Relaxed structures: InSn3Se4

One point defect at a time was put into InSn3Se4: Sn-on-Se antisite (next to 1 In and 5 Sn); Se vacancy (next to 6 Sn); Se vacancy (next to 4 In and 2 Sn). The perfect cell has 32 atoms. Its lattice was held, and the atoms relaxed.

InSn3Se4 (P4/mmm), relaxed in PBEsol:
{"group": "P4/mmm", "cell": {"a": 4.172, "c": 11.91}, "sites": [["In", "1a", 0, 0, 0], ["Se", "1c", 0.5, 0.5, 0], ["Se", "1d", 0.5, 0.5, 0.5], ["Se", "2g", 0, 0, 0.2494], ["Sn", "1b", 0, 0, 0.5], ["Sn", "2h", 0.5, 0.5, 0.2499]]}

A neutral Sn-on-Se antisite (next to 1 In and 5 Sn) in InSn3Se4 (P4/mmm), 32-atom cell, relaxed in r2SCAN:
{"group": "I4mm", "cell": {"a": 8.445, "c": 24.052}, "sites": [["In", "2a", 0, 0, 0.496], ["In", "2a", 0, 0, 0.9987], ["In", "4b", 0, 0.5, 0.4999], ["Se", "2a", 0, 0, 0.3716], ["Se", "2a", 0, 0, 0.6253], ["Se", "2a", 0, 0, 0.8815], ["Se", "4b", 0, 0.5, 0.122], ["Se", "4b", 0, 0.5, 0.3727], ["Se", "8c", 0.2478, 0.2478, 0.995], ["Se", "8c", 0.2499, 0.2499, 0.2444], ["Sn", "2a", 0, 0, 0.118], ["Sn", "2a", 0, 0, 0.2478], ["Sn", "2a", 0, 0, 0.7465], ["Sn", "4b", 0, 0.5, 0.2498], ["Sn", "8c", 0.25, 0.25, 0.3773], ["Sn", "8c", 0.25, 0.25, 0.626]]}

A neutral Sn-on-Se antisite (next to 1 In and 5 Sn) in InSn3Se4 (P4/mmm), 32-atom cell, relaxed in PBEsol:
{"group": "I4mm", "cell": {"a": 8.345, "c": 23.82}, "sites": [["In", "2a", 0, 0, 0.4953], ["In", "2a", 0, 0, 0.9988], ["In", "4b", 0, 0.5, 0.4984], ["Se", "2a", 0, 0, 0.3732], ["Se", "2a", 0, 0, 0.6234], ["Se", "2a", 0, 0, 0.8781], ["Se", "4b", 0, 0.5, 0.1231], ["Se", "4b", 0, 0.5, 0.3734], ["Se", "8c", 0.2475, 0.2475, 0.4985], ["Se", "8c", 0.2498, 0.2498, 0.7486], ["Sn", "2a", 0, 0, 0.1206], ["Sn", "2a", 0, 0, 0.2481], ["Sn", "2a", 0, 0, 0.7489], ["Sn", "4b", 0, 0.5, 0.2482], ["Sn", "8c", 0.2483, 0.2483, 0.6224], ["Sn", "8c", 0.2498, 0.2498, 0.3736]]}

A neutral Se vacancy (next to 6 Sn) in InSn3Se4 (P4/mmm), 32-atom cell, relaxed in r2SCAN:
{"group": "I4/mmm", "cell": {"a": 8.445, "c": 24.052}, "sites": [["In", "8f", 0.25, 0.25, 0.25], ["Se", "2a", 0, 0, 0], ["Se", "4c", 0, 0.5, 0], ["Se", "4d", 0, 0.5, 0.25], ["Se", "4e", 0, 0, 0.2555], ["Se", "16m", 0.2492, 0.2492, 0.1248], ["Sn", "4e", 0, 0, 0.1254], ["Sn", "4e", 0, 0, 0.3783], ["Sn", "8g", 0, 0.5, 0.1257], ["Sn", "8h", 0.2418, 0.2418, 0.5]]}

A neutral Se vacancy (next to 6 Sn) in InSn3Se4 (P4/mmm), 32-atom cell, relaxed in PBEsol:
{"group": "I4/mmm", "cell": {"a": 8.345, "c": 23.82}, "sites": [["In", "8f", 0.25, 0.25, 0.25], ["Se", "2b", 0, 0, 0.5], ["Se", "4c", 0, 0.5, 0], ["Se", "4d", 0, 0.5, 0.25], ["Se", "4e", 0, 0, 0.2449], ["Se", "16m", 0.2495, 0.2495, 0.3752], ["Sn", "4e", 0, 0, 0.1192], ["Sn", "4e", 0, 0, 0.3742], ["Sn", "8g", 0, 0.5, 0.1256], ["Sn", "8h", 0.241, 0.241, 0]]}

A neutral Se vacancy (next to 4 In and 2 Sn) in InSn3Se4 (P4/mmm), 32-atom cell, relaxed in r2SCAN:
{"group": "Fmm2", "cell": {"a": 11.943, "b": 24.052, "c": 11.943}, "sites": [["In", "4a", 0, 0, 0.0328], ["In", "4a", 0, 0, 0.4111], ["In", "8d", 0.2406, 0, 0.7487], ["Se", "4a", 0, 0, 0.7783], ["Se", "8b", 0.25, 0.25, 0.0102], ["Se", "8c", 0, 0.1198, 0.5101], ["Se", "8c", 0, 0.13, 0.0075], ["Se", "8c", 0, 0.2416, 0.2592], ["Se", "8d", 0.2406, 0, 0.5058], ["Se", "16e", 0.2493, 0.1249, 0.7568], ["Sn", "8b", 0.25, 0.25, 0.2486], ["Sn", "8c", 0, 0.1195, 0.7449], ["Sn", "8c", 0, 0.1248, 0.2418], ["Sn", "8c", 0, 0.2481, 0.5008], ["Sn", "16e", 0.2483, 0.123, 0.5002]]}

A neutral Se vacancy (next to 4 In and 2 Sn) in InSn3Se4 (P4/mmm), 32-atom cell, relaxed in PBEsol:
{"group": "Fmm2", "cell": {"a": 11.801, "b": 23.82, "c": 11.801}, "sites": [["In", "4a", 0, 0, 0.0354], ["In", "4a", 0, 0, 0.4112], ["In", "8d", 0.242, 0, 0.751], ["Se", "4a", 0, 0, 0.7799], ["Se", "8b", 0.25, 0.25, 0.0046], ["Se", "8c", 0, 0.1213, 0.5037], ["Se", "8c", 0, 0.1286, 0.0024], ["Se", "8c", 0, 0.243, 0.2549], ["Se", "8d", 0.2404, 0, 0.5067], ["Se", "16e", 0.2496, 0.1251, 0.7538], ["Sn", "8b", 0.25, 0.25, 0.2525], ["Sn", "8c", 0, 0.1211, 0.7511], ["Sn", "8c", 0, 0.1236, 0.2478], ["Sn", "8c", 0, 0.2482, 0.502], ["Sn", "16e", 0.2488, 0.1234, 0.5026]]}
